Trigonal W5Nb3 from first principles

W5Nb3 was built from W5Mo3 (R32; itself made from W by substitution) by replacing Mo by Nb.

How was it computed?
The geometry is from PBEsol (420 eV cutoff) under symmetry constraints. Values from the machine-learned potential PET-OMat-S follow a separate relaxation.

Computing times, on virtual CPUs of a shared Intel Xeon (Granite Rapids) server
Method | k-points | One run
PBEsol | 7×7×7 | 1.8 min on 1 CPU
r2SCAN | 7×7×7 | 43 s on 1 CPU
PET-OMat-S | n/a | under 1 s on 1 CPU
One run is the wall time to compute the 8-atom cell from scratch, at fixed geometry with those k-points, plus any analysis of its bands, orbitals and charges, which differs between methods.

The resistivity is only the part that phonons cause in a perfect, ordered crystal, by the Boltzmann equation with harmonic phonons and no thermal expansion. In tests, half of 39 compounds measured 1.2 to 2 times PBEsol's, in part from their defects. A third measured more, carbides often several times as much, and a few somewhat less. Spin-orbit coupling is left out, and can matter with W: in tests with Ta, W, Re, Ir and Pt, leaving it out put the resistivity 4 to 36% low. With a mean free path under about 3 nm a real metal's resistivity begins to saturate. That is left out, and may be why PBEsol puts titanium's and vanadium's about 25% high. The mean over directions is the inverse of the mean conductivity, and is near a polycrystal's value.

Where are the atoms?
The crystal is trigonal (R32). Its primitive cell in fractional coordinates:
a, b, c = 5.101, 5.101, 5.101 Å; α, β, γ = 90.04°, 90.04°, 90.04°
Nb 0.5 0.7482 0.2518
Nb 0.7482 0.2518 0.5
Nb 0.2518 0.5 0.7482
W 0 0.7468 0.2532
W 0.7468 0.2532 0
W 0.2532 0 0.7468
W 0.7554 0.7554 0.7554
W 0.2446 0.2446 0.2446

What is known of its stability?
At 0 K, PBEsol finds no imaginary vibration in a supercell of 64 atoms. In PBEsol it is unstable against its elements.

What does the calculation predict?
Method | Formation energy (eV/atom) | Volume per atom (Å³) | Resistivity from phonons at 300 K (mean over directions), in μΩ cm | Bulk modulus (GPa)
PBEsol | 0.078 | 16.59 | 48.6 | 261
PET-OMat-S | 0.103 | 17.27 | n/a | 231

It has no band gap in PBEsol, and the states at the Fermi level are mainly W d and Nb d.